Relaxed structures from a DFT study of S on O's site in TiO2 (P42/mnm)

They can include metastable forms and reference structures, such as a clean host or a free molecule. Learned potentials proposed many of the starting structures, and made any amorphous part.

A periodic cell (O51STi26), relaxed in r2SCAN:
78
Lattice="9.1927 0 -2.9531 0 4.5963 -8.8593 4.5963 9.1927 0" pbc="T T T"
O 8.227 5.427 -10.312
Ti 6.877 6.916 -10.336
O 10.121 8.325 -10.317
O 8.276 10.076 -10.331
Ti 11.391 11.427 -10.279
O 10.09 12.86 -10.317
Ti 9.298 4.618 -8.864
Ti 4.571 4.69 -8.857
S 1.548 5.731 -8.871
O 6.017 5.987 -8.853
O 10.617 5.994 -8.864
O 7.809 7.769 -8.87
O 3.237 7.853 -8.856
O 6.023 10.582 -8.862
O 12.365 12.348 -8.865
O 7.779 12.425 -8.862
Ti 9.124 9.197 -8.826
Ti 4.679 9.252 -8.841
O 10.58 10.554 -8.819
O 5.502 3.688 -7.396
O 8.298 5.473 -7.387
Ti 6.901 6.875 -7.366
O 5.514 8.279 -7.38
O 10.083 8.273 -7.386
O 3.696 10.052 -7.364
O 8.291 10.084 -7.377
O 12.909 10.089 -7.375
Ti 11.519 11.532 -7.404
Ti 6.89 11.558 -7.378
O 5.409 12.777 -7.353
O 3.843 5.582 -7.322
Ti 2.37 7.124 -7.32
O 3.202 3.215 -5.932
O 7.815 3.171 -5.901
Ti 4.597 4.574 -5.937
Ti 9.16 4.559 -5.94
O 6.046 5.989 -5.887
O 10.583 5.951 -5.924
O 7.814 7.781 -5.912
Ti 4.629 9.241 -5.894
Ti 9.253 9.197 -5.91
O 6.027 10.564 -5.915
O 10.585 10.585 -5.902
O 3.256 7.81 -5.798
Ti 11.425 6.811 -4.463
Ti 6.917 6.916 -4.461
O 12.835 10.03 -4.452
Ti 2.322 2.216 -4.422
Ti 6.842 2.305 -4.432
O 0.894 3.667 -4.439
O 5.546 3.704 -4.427
O 10.127 3.719 -4.446
O 3.725 5.496 -4.433
O 8.296 5.479 -4.431
Ti 2.318 6.889 -4.405
O 5.529 8.289 -4.411
O 10.107 8.259 -4.439
O 8.308 10.066 -4.436
O 3.259 3.214 -3.082
O 1.427 1.404 -2.959
O 6.039 1.367 -2.972
Ti 4.651 4.671 -2.975
O 6.03 5.981 -2.962
Ti 4.633 9.197 -2.952
O 7.826 3.156 -2.948
Ti 9.131 4.62 -2.944
O 10.549 5.95 -2.945
O 12.327 7.632 -2.944
O 3.174 7.758 -2.938
O 7.807 7.805 -2.935
Ti 13.45 9.08 -2.95
Ti 9.208 9.173 -2.931
O 3.844 0.982 -1.538
Ti 2.408 2.542 -1.541
O 5.508 3.68 -1.482
O 3.697 5.454 -1.489
Ti 6.867 6.966 -1.485
O 5.404 8.176 -1.514

A periodic cell (O51STi26, charge +2), relaxed in r2SCAN:
78
Lattice="9.1927 0 -2.9531 0 4.5963 -8.8593 4.5963 9.1927 0" pbc="T T T"
O 10.079 7.796 -10.784
Ti 6.874 6.945 -10.356
O 8.161 5.411 -10.288
O 8.327 10.034 -10.337
Ti 11.447 11.358 -10.265
O 10.089 12.859 -10.342
Ti 4.735 4.556 -8.854
Ti 9.263 4.722 -8.855
O 5.97 6.014 -8.853
O 3.34 7.8 -8.88
O 7.791 7.789 -8.878
O 10.577 10.479 -8.852
O 6.03 10.616 -8.864
O 12.361 12.322 -8.868
O 7.832 12.391 -8.853
Ti 4.72 9.251 -8.836
S 1.044 6.413 -8.707
Ti 9.026 9.267 -8.704
O 0.864 3.71 -7.413
O 5.525 3.673 -7.378
O 3.767 5.463 -7.381
O 8.285 5.5 -7.419
Ti 6.912 6.85 -7.374
O 10.039 8.287 -7.386
O 3.713 10.076 -7.381
Ti 11.559 11.487 -7.391
Ti 6.88 11.635 -7.39
Ti 11.453 6.929 -7.35
Ti 2.756 6.968 -7.286
O 5.488 8.291 -7.349
O 8.243 10.101 -7.343
O 12.936 10.111 -7.331
O 3.203 3.213 -5.917
O 7.787 3.163 -5.897
Ti 9.195 4.495 -5.934
O 1.472 6.005 -5.901
O 6.004 5.998 -5.908
O 10.553 6.005 -5.94
O 7.784 7.79 -5.906
Ti 4.669 9.261 -5.875
O 5.999 10.625 -5.931
O 10.553 10.577 -5.913
Ti 4.631 4.533 -5.849
O 3.2 7.921 -5.778
Ti 9.242 9.172 -5.828
O 0.879 3.68 -4.47
O 10.154 3.799 -4.519
O 3.738 5.537 -4.456
O 8.249 5.48 -4.473
Ti 11.448 6.781 -4.474
Ti 6.873 6.942 -4.472
Ti 6.84 2.242 -4.427
Ti 2.27 2.253 -4.44
O 5.516 3.715 -4.414
O 5.517 8.318 -4.401
O 10.076 8.262 -4.403
O 12.786 10.005 -4.434
O 8.274 10.073 -4.423
O 3.236 3.271 -3.085
Ti 9.104 4.682 -3.054
O 7.757 3.168 -2.99
Ti 4.639 4.721 -2.959
O 1.432 1.436 -2.922
O 5.95 1.397 -2.946
O 10.557 5.907 -2.923
O 5.998 6.046 -2.923
O 12.281 7.678 -2.944
O 3.199 7.758 -2.904
O 7.807 7.786 -2.945
Ti 13.502 8.992 -2.915
Ti 4.623 9.22 -2.9
Ti 9.188 9.184 -2.926
Ti 2.564 2.444 -1.592
O 3.682 0.902 -1.454
O 5.51 3.725 -1.498
O 3.683 5.476 -1.463
Ti 6.931 6.961 -1.48
O 5.518 8.363 -1.381

A periodic cell (O51STi26, charge +1, atomic moments summing to 0.7 μB), relaxed in r2SCAN:
78
Lattice="9.1927 0 -2.9531 0 4.5963 -8.8593 4.5963 9.1927 0" pbc="T T T"
O 8.238 5.424 -10.338
Ti 6.877 6.918 -10.341
O 10.138 8.287 -10.334
O 8.286 10.069 -10.328
Ti 11.38 11.4 -10.261
O 10.085 12.859 -10.332
Ti 4.634 4.663 -8.858
Ti 9.316 4.655 -8.867
S 1.449 5.827 -8.876
O 6.021 5.986 -8.857
O 10.631 6.01 -8.858
O 3.256 7.84 -8.856
O 7.811 7.764 -8.872
O 6.022 10.591 -8.867
O 12.36 12.341 -8.877
O 7.78 12.436 -8.87
Ti 9.126 9.184 -8.826
Ti 4.683 9.261 -8.842
O 10.577 10.542 -8.806
O 5.507 3.696 -7.381
O 8.298 5.465 -7.387
O 3.758 5.555 -7.381
Ti 6.903 6.885 -7.367
O 5.518 8.287 -7.381
O 10.085 8.266 -7.38
O 3.687 10.033 -7.358
O 8.291 10.08 -7.383
O 12.922 10.097 -7.366
Ti 11.536 11.534 -7.401
Ti 6.914 11.565 -7.394
O 5.43 12.812 -7.382
Ti 2.446 7.164 -7.268
O 3.201 3.218 -5.941
O 7.816 3.16 -5.892
Ti 9.15 4.543 -5.946
Ti 4.577 4.591 -5.931
O 10.579 5.94 -5.921
O 6.016 6.002 -5.901
O 7.816 7.775 -5.913
Ti 9.255 9.195 -5.909
Ti 4.657 9.254 -5.885
O 6.027 10.581 -5.936
O 10.592 10.575 -5.9
O 3.281 7.822 -5.761
O 0.892 3.67 -4.452
O 5.54 3.711 -4.451
Ti 6.91 6.919 -4.47
Ti 2.303 2.218 -4.441
Ti 6.827 2.293 -4.43
O 10.144 3.686 -4.432
O 3.727 5.507 -4.434
O 8.293 5.463 -4.437
Ti 11.397 6.784 -4.446
Ti 2.317 6.895 -4.368
O 5.537 8.302 -4.398
O 10.094 8.258 -4.421
O 12.844 10.029 -4.414
O 8.298 10.065 -4.442
O 3.281 3.224 -3.121
O 1.436 1.418 -2.963
O 5.999 1.382 -2.96
O 7.814 3.152 -2.951
Ti 9.125 4.601 -2.953
Ti 4.67 4.689 -2.98
O 6.034 5.991 -2.96
O 10.534 5.932 -2.941
O 12.312 7.59 -2.938
O 3.171 7.759 -2.912
O 7.808 7.798 -2.944
Ti 13.432 8.995 -2.939
Ti 4.637 9.217 -2.939
Ti 9.189 9.18 -2.94
Ti 2.486 2.579 -1.593
O 3.763 0.957 -1.488
O 5.508 3.685 -1.487
O 3.685 5.437 -1.496
Ti 6.886 6.967 -1.488
O 5.428 8.207 -1.485

A periodic cell (O51STi26, charge +3, atomic moments summing to 0.8 μB), relaxed in r2SCAN:
78
Lattice="9.1927 0 -2.9531 0 4.5963 -8.8593 4.5963 9.1927 0" pbc="T T T"
S 10.06 6.638 -11.505
O 10.07 7.959 -10.618
O 8.213 5.432 -10.304
Ti 6.834 6.956 -10.348
O 8.303 10.063 -10.324
O 10.095 12.851 -10.348
Ti 11.448 11.347 -10.248
Ti 4.73 4.547 -8.864
Ti 9.305 4.712 -8.861
O 5.987 5.992 -8.858
O 3.305 7.768 -8.891
O 7.79 7.781 -8.877
O 6.014 10.619 -8.862
O 12.369 12.321 -8.883
O 7.836 12.38 -8.865
Ti 4.708 9.244 -8.838
O 10.585 10.477 -8.846
Ti 9.033 9.247 -8.725
O 0.907 3.749 -7.443
O 5.528 3.665 -7.378
O 3.755 5.442 -7.392
O 8.313 5.48 -7.411
Ti 6.935 6.827 -7.374
O 5.479 8.273 -7.359
O 10.046 8.272 -7.387
O 3.7 10.054 -7.384
O 8.255 10.092 -7.357
Ti 11.555 11.492 -7.391
Ti 6.898 11.622 -7.411
Ti 11.459 6.941 -7.345
Ti 2.782 6.953 -7.291
O 12.939 10.115 -7.34
Ti 9.207 4.459 -5.95
O 3.21 3.194 -5.909
O 7.8 3.161 -5.895
O 1.49 6.007 -5.927
O 5.998 5.995 -5.915
O 10.58 5.964 -5.935
O 7.783 7.792 -5.92
Ti 4.674 9.246 -5.892
O 5.996 10.624 -5.947
O 10.567 10.572 -5.907
Ti 4.643 4.519 -5.848
O 3.228 7.899 -5.777
Ti 9.252 9.17 -5.838
Ti 2.289 2.214 -4.481
O 0.894 3.667 -4.471
O 10.137 3.734 -4.454
O 3.735 5.52 -4.459
O 8.257 5.497 -4.506
Ti 11.419 6.758 -4.468
Ti 6.864 6.962 -4.488
Ti 6.839 2.246 -4.418
O 5.521 3.711 -4.409
O 5.525 8.329 -4.399
O 10.081 8.257 -4.41
O 12.822 10.029 -4.415
O 8.274 10.063 -4.426
O 3.253 3.245 -3.062
O 7.758 3.194 -2.971
Ti 4.633 4.747 -2.966
Ti 9.041 4.762 -3.048
O 7.811 7.778 -2.954
O 1.434 1.442 -2.902
O 5.964 1.389 -2.947
O 10.545 5.924 -2.936
O 6.003 6.039 -2.935
O 12.301 7.665 -2.944
O 3.192 7.764 -2.912
Ti 13.499 8.95 -2.939
Ti 4.593 9.232 -2.923
Ti 9.19 9.169 -2.917
Ti 2.546 2.437 -1.64
O 3.681 0.891 -1.453
O 5.501 3.721 -1.495
O 3.68 5.473 -1.462
Ti 6.898 6.985 -1.493
O 5.514 8.361 -1.397

A periodic cell (O51STi26, charge +6), relaxed in r2SCAN:
78
Lattice="9.1927 0 -2.9531 0 4.5963 -8.8593 4.5963 9.1927 0" pbc="T T T"
O 8.346 5.459 -10.406
O 10.073 8.212 -10.382
Ti 7.101 6.838 -10.337
O 8.269 10.055 -10.285
O 10.137 12.848 -10.337
Ti 11.45 11.441 -10.198
O 5.786 6.119 -8.986
Ti 9.272 4.578 -8.858
O 10.595 6.01 -8.895
O 3.311 7.777 -8.851
Ti 4.664 4.435 -8.825
O 7.805 7.743 -8.842
Ti 9.226 9.111 -8.812
Ti 4.615 9.408 -8.807
O 10.565 10.544 -8.808
O 5.993 10.657 -8.833
O 7.843 12.324 -8.834
O 12.393 12.336 -8.835
Ti 4.487 13.444 -8.785
O 8.22 5.453 -7.463
O 0.95 3.69 -7.393
O 3.625 5.471 -7.435
Ti 11.361 6.856 -7.354
Ti 6.763 6.975 -7.4
O 5.511 8.371 -7.362
O 8.287 10.057 -7.374
Ti 6.987 11.448 -7.354
O 5.493 3.696 -7.328
Ti 2.452 7.051 -7.263
O 10.071 8.27 -7.344
O 3.681 10.099 -7.333
O 12.89 10.053 -7.322
Ti 11.525 11.425 -7.313
Ti 8.992 4.629 -6.015
Ti 4.541 4.708 -5.964
O 3.207 3.206 -5.852
O 7.71 3.207 -5.877
O 10.527 5.921 -5.898
O 5.963 6.02 -5.92
O 3.21 7.82 -5.865
O 7.778 7.762 -5.933
Ti 9.144 9.221 -5.86
Ti 4.691 9.323 -5.873
O 6.019 10.638 -5.841
O 10.589 10.561 -5.827
O 9.903 3.403 -4.458
Ti 6.964 6.856 -4.473
Ti 2.394 2.398 -4.388
Ti 6.644 2.462 -4.382
O 0.894 3.716 -4.402
O 5.453 3.803 -4.428
O 3.644 5.543 -4.441
O 8.299 5.458 -4.426
Ti 11.318 6.754 -4.404
O 5.518 8.293 -4.422
O 10.074 8.255 -4.435
O 8.239 10.057 -4.386
O 8.632 1.184 -4.338
Ti 4.567 4.85 -2.976
O 7.827 7.724 -2.961
O 12.314 7.728 -2.953
Ti 4.523 8.929 -3.038
Ti 9.207 9.061 -2.968
O 3.341 3.188 -2.917
O 7.717 3.223 -2.947
O 10.552 5.902 -2.933
O 5.99 6.05 -2.94
O 3.133 7.755 -2.91
O 1.252 1.474 -2.835
O 5.805 1.504 -2.848
Ti 9.096 4.644 -2.839
O 3.615 0.673 -1.464
O 5.486 3.772 -1.455
Ti 6.926 6.941 -1.473
O 5.5 8.31 -1.452
S 0.886 1.914 -1.43
Ti 4.155 2.409 -1.43
O 3.67 5.546 -1.449

A periodic cell (O51STi26, charge +5, atomic moments summing to 0.7 μB), relaxed in r2SCAN:
78
Lattice="9.1927 0 -2.9531 0 4.5963 -8.8593 4.5963 9.1927 0" pbc="T T T"
O 8.309 5.464 -10.376
O 10.086 8.226 -10.39
Ti 7.084 6.88 -10.33
O 8.251 10.049 -10.293
O 10.16 12.856 -10.335
Ti 11.478 11.423 -10.209
O 5.786 6.116 -8.972
Ti 9.307 4.558 -8.895
O 10.603 6.019 -8.903
O 5.992 10.671 -8.853
Ti 4.676 4.444 -8.82
O 7.804 7.749 -8.839
O 3.363 7.787 -8.81
Ti 9.217 9.149 -8.822
Ti 4.604 9.419 -8.784
O 10.562 10.554 -8.814
O 7.853 12.321 -8.841
O 12.407 12.338 -8.85
O 8.207 5.454 -7.462
O 0.943 3.741 -7.439
O 3.638 5.467 -7.424
Ti 6.777 6.957 -7.404
O 10.065 8.269 -7.357
O 5.535 8.376 -7.355
O 8.262 10.058 -7.39
Ti 6.931 11.507 -7.388
O 5.531 3.716 -7.34
Ti 11.355 6.857 -7.334
O 3.689 10.081 -7.315
O 12.872 10.069 -7.347
Ti 11.523 11.455 -7.331
Ti 2.466 7.05 -7.24
Ti 8.979 4.632 -6.026
O 3.22 3.199 -5.878
O 7.755 3.16 -5.864
Ti 4.577 4.68 -5.939
O 10.512 5.931 -5.903
O 5.952 6.037 -5.91
O 7.779 7.769 -5.933
Ti 9.115 9.235 -5.888
O 6.016 10.649 -5.852
O 10.53 10.594 -5.891
O 3.23 7.809 -5.841
Ti 4.74 9.255 -5.815
O 10.017 3.551 -4.458
Ti 6.938 6.903 -4.47
Ti 6.71 2.335 -4.403
Ti 2.397 2.389 -4.437
O 0.907 3.729 -4.415
O 5.499 3.774 -4.435
O 3.651 5.512 -4.445
O 8.272 5.465 -4.436
Ti 11.329 6.73 -4.398
O 5.521 8.336 -4.356
O 10.1 8.27 -4.447
O 8.236 10.047 -4.39
O 12.774 10.018 -4.373
O 7.762 3.166 -2.977
Ti 4.615 4.811 -3.007
O 7.845 7.726 -2.962
Ti 9.246 9.049 -2.978
Ti 13.547 8.97 -2.982
O 3.362 3.176 -2.949
Ti 9.069 4.649 -2.854
O 10.535 5.916 -2.93
O 5.994 6.061 -2.935
O 3.139 7.709 -2.929
O 12.34 7.663 -2.948
Ti 4.385 9.053 -2.941
O 1.217 1.526 -2.846
O 5.779 1.515 -2.828
O 3.63 0.659 -1.458
S 1.331 2.13 -1.459
O 5.496 3.759 -1.461
O 3.665 5.501 -1.463
Ti 6.885 7.001 -1.489
O 5.514 8.363 -1.451
Ti 4.139 2.407 -1.446

A periodic cell (O51STi26), relaxed in r2SCAN:
78
Lattice="9.1927 0 -2.9531 0 4.5963 -8.8593 4.5963 9.1927 0" pbc="T T T"
O 8.313 10.048 -10.351
O 8.184 5.403 -10.292
Ti 6.908 6.842 -10.331
Ti 11.442 11.355 -10.286
O 10.098 12.876 -10.324
O 10.246 8.439 -10.197
Ti 9.248 4.705 -8.858
O 10.634 6.015 -8.852
S 1.051 6.292 -8.858
O 7.812 7.784 -8.869
O 6.029 10.606 -8.856
O 7.83 12.395 -8.854
O 12.401 12.351 -8.867
Ti 4.488 13.484 -8.855
Ti 4.704 4.558 -8.847
O 5.981 6.016 -8.832
O 3.301 7.811 -8.841
Ti 9.19 9.167 -8.841
Ti 4.689 9.259 -8.849
O 10.566 10.629 -8.778
O 5.544 3.721 -7.363
O 3.737 5.506 -7.371
O 8.291 5.508 -7.405
Ti 6.907 6.923 -7.361
O 5.528 8.313 -7.361
O 10.095 8.307 -7.361
O 3.702 10.082 -7.368
O 8.28 10.1 -7.356
O 12.934 10.112 -7.351
Ti 6.97 11.534 -7.367
Ti 11.588 11.537 -7.4
O 5.489 12.866 -7.383
Ti 2.568 6.945 -7.286
Ti 11.509 6.945 -7.32
O 3.22 3.218 -5.916
O 7.823 3.186 -5.864
Ti 9.146 4.602 -5.885
O 6.024 6.004 -5.898
O 10.554 6.036 -5.939
O 7.82 7.778 -5.895
Ti 4.682 9.221 -5.853
Ti 9.199 9.251 -5.891
O 6.015 10.613 -5.918
O 10.574 10.607 -5.904
Ti 4.627 4.562 -5.846
O 3.258 7.857 -5.796
O 10.246 3.844 -4.56
O 12.792 9.99 -4.457
Ti 6.902 2.192 -4.435
Ti 2.219 2.32 -4.409
O 0.885 3.696 -4.445
O 5.532 3.717 -4.421
O 3.735 5.521 -4.437
O 8.303 5.452 -4.39
Ti 6.971 6.832 -4.441
Ti 11.414 6.794 -4.433
O 5.541 8.309 -4.41
O 10.091 8.284 -4.422
O 8.294 10.08 -4.417
O 3.254 3.245 -3.076
Ti 4.67 4.65 -2.95
Ti 9.201 9.159 -2.979
O 1.44 1.415 -2.942
O 5.974 1.403 -2.945
O 7.792 3.175 -2.937
Ti 9.343 4.319 -2.949
O 10.563 5.936 -2.942
O 6.021 6.012 -2.938
O 12.278 7.71 -2.937
O 3.215 7.76 -2.917
O 7.82 7.787 -2.939
Ti 4.652 9.187 -2.926
O 3.738 0.909 -1.462
Ti 2.594 2.384 -1.545
O 5.497 3.704 -1.478
O 3.696 5.485 -1.466
Ti 7.038 6.823 -1.481
O 5.492 8.258 -1.455

A periodic cell (O127STi64), relaxed in r2SCAN:
192
Lattice="-9.1927 -9.1927 0 9.1927 -9.1927 0 0 -9.1927 11.8124" pbc="T T T"
O -1.377 -15.196 0.004
O 3.212 -15.117 0.002
Ti -4.645 -13.725 0
Ti -0.052 -13.737 0.002
Ti 4.64 -13.744 0.002
O -3.204 -12.373 0.002
O 1.395 -12.374 0.002
O 5.956 -12.407 0.002
O -1.401 -10.572 0.002
O 3.202 -10.593 0.002
O -6.047 -10.524 0.002
Ti 8.839 -9.292 0.008
Ti -0.001 -9.18 0.002
Ti 4.583 -9.188 0.002
Ti -4.64 -9.097 0.001
S -7.691 -8.022 0
O -3.178 -7.786 0.003
O 1.398 -7.786 0.001
O 5.982 -7.782 0.002
O -1.405 -5.982 0.002
O 3.193 -5.98 0.002
Ti -0.012 -4.582 0.004
O 1.394 -3.198 0.002
O -1.486 -1.532 0.003
O -0.99 -17.529 1.504
Ti -2.341 -16.041 1.486
O -3.706 -14.662 1.467
O 0.935 -14.624 1.496
O -5.509 -12.858 1.478
O -0.91 -12.875 1.477
O 3.689 -12.893 1.5
Ti 2.295 -11.486 1.482
Ti 6.839 -11.518 1.548
Ti -6.951 -11.437 1.474
Ti -2.326 -11.444 1.471
O -8.411 -10.177 1.513
O -3.714 -10.082 1.46
O 0.9 -10.084 1.477
O 5.49 -10.099 1.481
O -0.894 -8.279 1.478
O 3.691 -8.288 1.476
O -5.377 -8.183 1.533
Ti -2.293 -6.883 1.487
Ti 2.291 -6.883 1.472
O -3.706 -5.497 1.496
O 0.894 -5.488 1.475
O -0.92 -3.703 1.486
Ti 2.393 -15.852 1.564
O -1.394 -15.182 2.942
Ti -4.607 -13.762 2.944
O -3.204 -12.374 2.943
O -6.019 -10.553 2.939
O -1.404 -10.575 2.949
Ti -4.594 -9.172 2.943
O 1.398 -7.784 2.946
O 3.198 -5.979 2.943
Ti 0.064 -18.348 2.957
O -3.219 -16.965 2.957
O 1.406 -16.957 2.956
Ti -0.011 -13.763 2.977
Ti 4.614 -13.763 2.985
O -7.79 -12.394 2.967
O 1.394 -12.373 2.964
O 5.987 -12.397 2.995
O 3.198 -10.583 2.956
O 7.76 -10.599 2.965
Ti 0.003 -9.185 2.955
Ti 4.587 -9.181 2.962
O -3.166 -7.793 2.978
O -1.395 -5.982 2.961
Ti 0.003 -4.581 2.953
O 3.238 -15.146 3.089
O 0.895 -19.274 4.433
O -0.906 -17.481 4.436
O 3.693 -17.482 4.442
Ti -2.296 -16.085 4.431
O -3.694 -14.67 4.413
O 0.893 -14.681 4.434
O -5.493 -12.865 4.421
O -0.903 -12.874 4.434
O 8.292 -12.879 4.437
Ti -6.89 -11.481 4.424
Ti -2.32 -11.483 4.416
Ti 2.301 -11.478 4.44
O -3.691 -10.082 4.439
O 0.898 -10.083 4.431
O 5.494 -10.085 4.433
O -0.893 -8.281 4.434
O 3.693 -8.286 4.428
Ti -2.292 -6.882 4.436
Ti 2.307 -6.872 4.41
O 0.897 -5.492 4.431
Ti 2.282 -16.111 4.483
O 5.515 -14.669 4.457
O 3.707 -12.865 4.453
Ti 6.928 -11.451 4.461
O 1.4 -21.572 5.903
O -1.394 -19.772 5.924
O 3.194 -19.768 5.903
Ti -4.592 -18.379 5.911
Ti -0.012 -18.373 5.914
Ti 4.602 -18.376 5.905
O -3.2 -16.973 5.902
O 1.395 -16.984 5.934
O 5.993 -16.973 5.915
O -5.996 -15.175 5.882
O -1.393 -15.179 5.896
O 3.197 -15.178 5.932
O 7.801 -15.178 5.922
Ti -9.187 -13.782 5.902
Ti -4.588 -13.782 5.89
Ti 0.004 -13.783 5.915
Ti 4.609 -13.779 5.924
O -3.197 -12.377 5.894
O 1.4 -12.38 5.913
O 5.996 -12.379 5.924
O -1.395 -10.579 5.893
O 3.194 -10.577 5.914
Ti -0.009 -9.182 5.904
O 1.394 -7.79 5.883
Ti -6.917 -16.115 7.339
O -0.901 -22.066 7.383
Ti -2.317 -20.679 7.4
Ti 2.3 -20.669 7.375
O -3.69 -19.275 7.376
O 0.898 -19.276 7.387
O -5.5 -17.481 7.373
O -0.893 -17.473 7.382
O 3.695 -17.479 7.39
Ti -2.294 -16.073 7.382
Ti 2.31 -16.072 7.41
Ti 6.899 -16.079 7.387
O -8.299 -14.678 7.381
O -3.679 -14.669 7.359
O 0.897 -14.686 7.384
O 5.499 -14.671 7.402
O -5.486 -12.865 7.362
O -0.9 -12.879 7.38
O 3.7 -12.866 7.394
Ti -2.269 -11.452 7.355
Ti 2.299 -11.48 7.392
O -3.698 -10.083 7.383
O 0.894 -10.082 7.385
O -0.907 -8.289 7.381
O -5.955 -15.146 8.724
Ti -0.012 -22.96 8.842
O -3.167 -16.986 8.838
Ti -4.578 -13.761 8.83
O -3.206 -12.396 8.823
O 1.403 -12.395 8.85
O -3.203 -21.567 8.872
O 1.395 -21.564 8.851
O -1.404 -19.768 8.868
O 3.199 -19.775 8.861
Ti -4.595 -18.369 8.87
Ti 0.001 -18.379 8.862
Ti 4.59 -18.38 8.859
O -7.786 -16.956 8.858
O 1.398 -16.978 8.87
O 5.976 -16.966 8.861
O -1.396 -15.175 8.857
O 3.198 -15.173 8.873
O 7.799 -15.181 8.876
Ti 0.005 -13.778 8.861
Ti 4.581 -13.76 8.87
O -1.432 -10.596 8.853
O 3.174 -10.554 8.877
Ti 0.045 -9.161 8.863
O 0.937 -23.816 10.321
O -0.91 -22.068 10.34
O 3.689 -22.087 10.316
Ti 2.293 -20.682 10.333
Ti -2.328 -20.636 10.345
O 0.9 -19.277 10.339
O 5.491 -19.291 10.338
O -0.895 -17.472 10.338
O 3.692 -17.481 10.342
O 8.205 -17.53 10.316
O -5.377 -17.377 10.281
Ti -2.296 -16.077 10.329
Ti 2.292 -16.075 10.345
Ti 6.842 -16.048 10.335
Ti -6.795 -15.855 10.25
O -3.707 -14.689 10.32
O 0.895 -14.681 10.341
O 5.487 -14.663 10.348
O -0.92 -12.895 10.329
O 3.685 -12.86 10.337
Ti -2.349 -11.528 10.275
Ti 2.235 -11.434 10.343
O 0.783 -10.179 10.303
O -3.714 -19.275 10.355
